Relaxed structures: TiO2

A uniaxial stress strained TiO2 along [010]. Positive strain is tensile. The atoms and the rest of the lattice relaxed, so that the only stress is the imposed one.

TiO2 (Pnma), -1.5% uniaxial strain along [010], relaxed in HSE06:
{"group": "Pnma", "cell": {"a": 9.449, "b": 2.91, "c": 4.916}, "sites": [["O", "4c", 0.0305, 0.75, 0.2019], ["O", "4c", 0.2321, 0.75, 0.861], ["Ti", "4c", 0.1379, 0.25, 0.0713]]}

TiO2 (Pnma), -1.5% uniaxial strain along [010], relaxed in PBEsol:
{"group": "Pnma", "cell": {"a": 9.399, "b": 2.901, "c": 4.923}, "sites": [["O", "4c", 0.0259, 0.75, 0.2072], ["O", "4c", 0.2346, 0.75, 0.8745], ["Ti", "4c", 0.137, 0.25, 0.0821]]}

TiO2 (Pnma), -1.5% uniaxial strain along [010], relaxed in r2SCAN:
{"group": "Pnma", "cell": {"a": 9.415, "b": 2.915, "c": 4.913}, "sites": [["O", "4c", 0.0247, 0.75, 0.2088], ["O", "4c", 0.2359, 0.75, 0.8832], ["Ti", "4c", 0.1368, 0.25, 0.0907]]}

TiO2 (Pnma), +1.5% uniaxial strain along [010], relaxed in HSE06:
{"group": "Pnma", "cell": {"a": 9.405, "b": 2.998, "c": 4.873}, "sites": [["O", "4c", 0.0338, 0.75, 0.1975], ["O", "4c", 0.231, 0.75, 0.8502], ["Ti", "4c", 0.1377, 0.25, 0.061]]}

TiO2 (Pnma), +1.5% uniaxial strain along [010], relaxed in PBEsol:
{"group": "Pnma", "cell": {"a": 9.363, "b": 2.99, "c": 4.875}, "sites": [["O", "4c", 0.0291, 0.75, 0.2043], ["O", "4c", 0.2338, 0.75, 0.8671], ["Ti", "4c", 0.1366, 0.25, 0.0751]]}

TiO2 (Pnma), +1.5% uniaxial strain along [010], relaxed in r2SCAN:
{"group": "Pnma", "cell": {"a": 9.389, "b": 3.004, "c": 4.863}, "sites": [["O", "4c", 0.0281, 0.75, 0.206], ["O", "4c", 0.2347, 0.75, 0.874], ["Ti", "4c", 0.1363, 0.25, 0.0828]]}

TiO2 (Pnma), +3% uniaxial strain along [010], relaxed in HSE06:
{"group": "Pnma", "cell": {"a": 9.379, "b": 3.043, "c": 4.856}, "sites": [["O", "4c", 0.0353, 0.75, 0.1952], ["O", "4c", 0.2307, 0.75, 0.8456], ["Ti", "4c", 0.1376, 0.25, 0.0565]]}

TiO2 (Pnma), +3% uniaxial strain along [010], relaxed in PBEsol:
{"group": "Pnma", "cell": {"a": 9.348, "b": 3.034, "c": 4.855}, "sites": [["O", "4c", 0.0311, 0.75, 0.2021], ["O", "4c", 0.2332, 0.75, 0.8614], ["Ti", "4c", 0.1366, 0.25, 0.0699]]}

TiO2 (Pnma), +3% uniaxial strain along [010], relaxed in r2SCAN:
{"group": "Pnma", "cell": {"a": 9.374, "b": 3.048, "c": 4.841}, "sites": [["O", "4c", 0.0296, 0.75, 0.2043], ["O", "4c", 0.2343, 0.75, 0.8697], ["Ti", "4c", 0.1362, 0.25, 0.0793]]}

TiO2 (Pnma), +3% uniaxial strain along [010], other dimensions held, relaxed in HSE06:
{"group": "Pnma", "cell": {"a": 9.428, "b": 3.043, "c": 4.893}, "sites": [["O", "4c", 0.0376, 0.75, 0.191], ["O", "4c", 0.2296, 0.75, 0.8374], ["Ti", "4c", 0.1383, 0.25, 0.0513]]}

TiO2 (Pnma), +3% uniaxial strain along [010], other dimensions held, relaxed in PBEsol:
{"group": "Pnma", "cell": {"a": 9.387, "b": 3.034, "c": 4.898}, "sites": [["O", "4c", 0.0343, 0.75, 0.1969], ["O", "4c", 0.2313, 0.75, 0.8486], ["Ti", "4c", 0.1376, 0.25, 0.0594]]}

TiO2 (Pnma), +3% uniaxial strain along [010], other dimensions held, relaxed in r2SCAN:
{"group": "Pnma", "cell": {"a": 9.402, "b": 3.048, "c": 4.887}, "sites": [["O", "4c", 0.0321, 0.75, 0.2], ["O", "4c", 0.2331, 0.75, 0.8606], ["Ti", "4c", 0.1371, 0.25, 0.0721]]}
